Crystal record: V5Co4As4 (I4/m)

The starting structure is that of Nb5Ni4P4 (I4/m), with Nb replaced by V, Ni replaced by Co, and P replaced by As.

Method
VASP relaxed the atoms and the lattice in PBE, with PBE PAW potentials (V_pv, Co, As), a 520 eV cutoff, Gaussian smearing of 0.1 eV and 7×7×2 k-points along the computed cell's own vectors. The spins are collinear and spin–orbit coupling is left out, so no moment has an orbital part. An atom's moment is the part within a sphere round it, so the atoms' moments needn't add up to the cell's. In a test, such moments on V to Ni lay typically 0.2 to 0.4 μB from measured ordered moments. In a test, a search of spin orders like the one below ended with antiparallel spins for three in four known antiferromagnets, and with parallel ones for seven in eight ferromagnets.

Computing times, on virtual CPUs of a shared Intel Xeon server
Method | k-points | Work | Runs | Total CPU time
PBE (VASP) | 7×7×2 | 1 cell of 26 atoms, relaxed | 9 | 9.8 h
A total includes any relaxation, mostly from another method's geometry, and further runs for band edges, spin states, other properties or references, whose cells and meshes can differ.

The PBE formation energy is against the pure elements, each relaxed by the same method, and has no fitted corrections. In a test on known compounds, such values lay typically 0.05 eV per atom from measured enthalpies, and over 0.18 in one case of ten. It doesn't show whether the crystal is stable against other compounds.

Structure
The crystal is tetragonal (I4/m). Its 26-atom cell in POSCAR format:
V5Co4As4
1.0
0 0 -3.5999
4.8565 -4.8565 1.7999
-9.713 -9.713 0
V Co As
10 8 8
Direct
0.0381 0.0762 0.1566
0.8434 0.6868 0.0381
0.6566 0.3132 0.4619
0.4619 0.9238 0.3434
0.5 0 0
0.5381 0.0762 0.6566
0.3434 0.6868 0.5381
0.1566 0.3132 0.9619
0.9619 0.9238 0.8434
0 0 0.5
0.8396 0.6792 0.238
0.6604 0.3208 0.262
0.238 0.476 0.1604
0.262 0.524 0.3396
0.3396 0.6792 0.738
0.1604 0.3208 0.762
0.738 0.476 0.6604
0.762 0.524 0.8396
0.0901 0.1801 0.3415
0.6585 0.317 0.0901
0.8415 0.683 0.4099
0.4099 0.8199 0.1585
0.5901 0.1801 0.8415
0.1585 0.317 0.5901
0.3415 0.683 0.9099
0.9099 0.8199 0.6585

Spin moments in μB, in the same order of atoms:
PBE: 0.24 0.37 0.37 0.24 0.00 −0.24 −0.37 −0.37 −0.24 0.00 0.93 0.93 0.93 0.93 −0.93 −0.93 −0.93 −0.93 −0.02 0.00 0.00 −0.02 0.02 0.00 0.00 0.02

Results
Property | Method and value
Net spin moment of the 26-atom cell | PBE gives 0.00 μB
Formation energy | PBE gives −0.337 eV/atom
Volume | PBE gives 13.06 Å³ per atom

In PBE the state given has antiparallel spins that cancel, and no gap or one of under 0.1 eV. Its spins started with sizes of 2.5 μB on Co. The cell was doubled to hold this order. The crystal was first relaxed from a start with parallel spins, and two other patterns of signs were then tried at that geometry. The lower lay 2 meV per atom of Co below the first state, so it was relaxed in its turn and is the one given. The first had parallel spins, with a net moment of 9.02 μB for this cell. So small a difference leaves the true order open. The relaxation kept the symmetry of the atoms and their starting spins. Any distortions of under 0.02 Å were then averaged out.